Computed properties of InScGe2O7 (C2/m)

InScGe2O7 was modelled from YScGe2O7 (C2) by replacing Y by In, then rearranging the Sc and In atoms into a pattern of space group C2.

Method
Structure relaxed by r2SCAN in the program VASP. Relaxed separately: the hybrid HSE06 (VASP) and PBEsol (Quantum ESPRESSO).

Computing times, on virtual CPUs of a shared AMD EPYC server
Method | k-points | One run
r2SCAN (VASP) | 4×3×3 | not given
r2SCAN (GPAW) | 4×3×3 | 23 min on 8 CPUs
PBEsol (Quantum ESPRESSO) | 4×3×3 | not given
TASK (VASP) | 4×3×3 | not given
HSE06 (VASP) | 2×2×2 | not given
One run is the wall time to compute the 22-atom cell from scratch, at fixed geometry with those k-points, plus any analysis of its bands, orbitals and charges, which differs between methods. Semilocal runs correct the energies, forces and stresses of HSE06 (VASP) for a coarse k-mesh, and a single run's time leaves them out.

The HSE06 k-mesh is coarse, which can put its gap about 0.1 eV off.

Structure
data_InScGe2O7
_symmetry_space_group_name_H-M 'C2/m'
_symmetry_Int_Tables_number 12
_cell_length_a 10.629
_cell_length_b 8.761
_cell_length_c 6.658
_cell_angle_alpha 90
_cell_angle_beta 115.11
_cell_angle_gamma 90
loop_
_atom_site_label
_atom_site_fract_x
_atom_site_fract_y
_atom_site_fract_z
O1 0.7184 0 0.2348
O2 0.3627 0 0.4418
O3 0.134 0 0.0315
O4 0.1056 0.1646 0.3763
O5 0.3965 0.1683 0.1437
Sc1 0 0.3098 0.5
In1 0 0.1937 0
Ge1 0.2073 0 0.4778
Ge2 0.3005 0 0.0378

Properties
Band gap (eV): r2SCAN gives 3.59, HSE06 gives 4.81, PBEsol gives 2.97
Formation energy (eV/atom): r2SCAN gives −2.331, HSE06 gives −2.236, PBEsol gives −2.168
Volume per atom (Å³): r2SCAN gives 12.76, HSE06 gives 12.72, PBEsol gives 12.62
Harmonic-mean electron mass (m_e): r2SCAN gives 0.372
Harmonic-mean hole mass (m_e): r2SCAN gives 2.99

In r2SCAN the gap is nearly direct in this ordered cell; the valence edge is mainly O p; the conduction edge is mainly In s and O s.

Stability
At 0 K, the machine-learned potential MACE-MPA-0 finds no imaginary vibration at the zone centre.